Computed properties of WSn3S4Se4 (R3m)

The starting structure is that of SnS2 (Fd-3m), with 1/2 of the S replaced by Se and 1/4 of the Sn replaced by W in one ordered arrangement.

How was it computed?
Structure relaxed by r2SCAN in the program VASP. Also run on that structure: AM05 (ABINIT). Relaxed separately: PBEsol (GPAW) and the machine-learned potential SevenNet-l3i5.

Computing times, on virtual CPUs of a shared Intel Xeon server
Method | k-points | One run
r2SCAN (VASP) | 6×6×6 | not given
PBEsol (GPAW) | 6×6×6 | 2.9 min on 4 CPUs
AM05 (ABINIT) | 6×6×6 | not given
mBEEF (VASP) | 6×6×6 | not given
SCAN (VASP) | 6×6×6 | not given
HSE06 (VASP) | 3×3×3 | not given
SevenNet-l3i5 | n/a | under 1 s on 1 CPU
One run is the wall time to compute the 12-atom cell from scratch, at fixed geometry with those k-points, plus any analysis of its bands, orbitals and charges, which differs between methods.

The formation energy's elemental references include the S8 molecule. Optical values are for the mean permittivity over polarisations, from direct transitions, broadened by 0.1 eV or more, and lack excitons, local fields and phonons. They have a k-mesh of their own (8×8×8), which can leave them a few per cent off. Free electrons have Gaussian fillings of 0.2 eV here, and an assumed damping of 0.1 eV. In tests on known metals, the reflectance of orange or red light was typically 5 points off, but up to 30 in coloured ones such as copper and gold. In tests on known crystals, the index and extinction at 193 nm were typically 0.1 off, and at times 0.6. The density of states is a broadened average over interpolated bands, and can be 20% or more from the value at the Fermi level itself.

Where are the atoms?
Trigonal, R3m (No. 160, hexagonal axes), with a = 7.585 Å, c = 18.208 Å
S 9b (0.1829, 0.3658, 0.2136), 3a (0, 0, 0.3784)
Se 9b (0.3445, 0.1723, 0.0347), 3a (0, 0, 0.8815)
Sn 9b (0.0036, 0.5018, 0.1250)
W 3a (0, 0, 0.6203)

What is known of its stability?
At 0 K, SevenNet-l3i5 finds no imaginary vibration at the zone centre.

What does the calculation predict?
Formation energy (eV/atom): r2SCAN gives −0.406, PBEsol gives −0.365, SevenNet-l3i5 gives −0.378
Volume per atom (Å³): r2SCAN gives 25.20, PBEsol gives 24.34, SevenNet-l3i5 gives 25.93
Reflectance at 589 nm (%): r2SCAN gives 34.2, PBEsol gives 35.5
Refractive index at 589 nm: r2SCAN gives 2.57, PBEsol gives 2.60
Extinction coefficient at 193 nm: r2SCAN gives 2.37, PBEsol gives 2.47
Bulk modulus (GPa): SevenNet-l3i5 gives 30
Density of states within 0.4 eV of E_F (states/eV per atom): r2SCAN gives 0.39, PBEsol gives 0.43, AM05 gives 0.44

It has no band gap in r2SCAN, and the states at the Fermi level are mainly W d and Se p.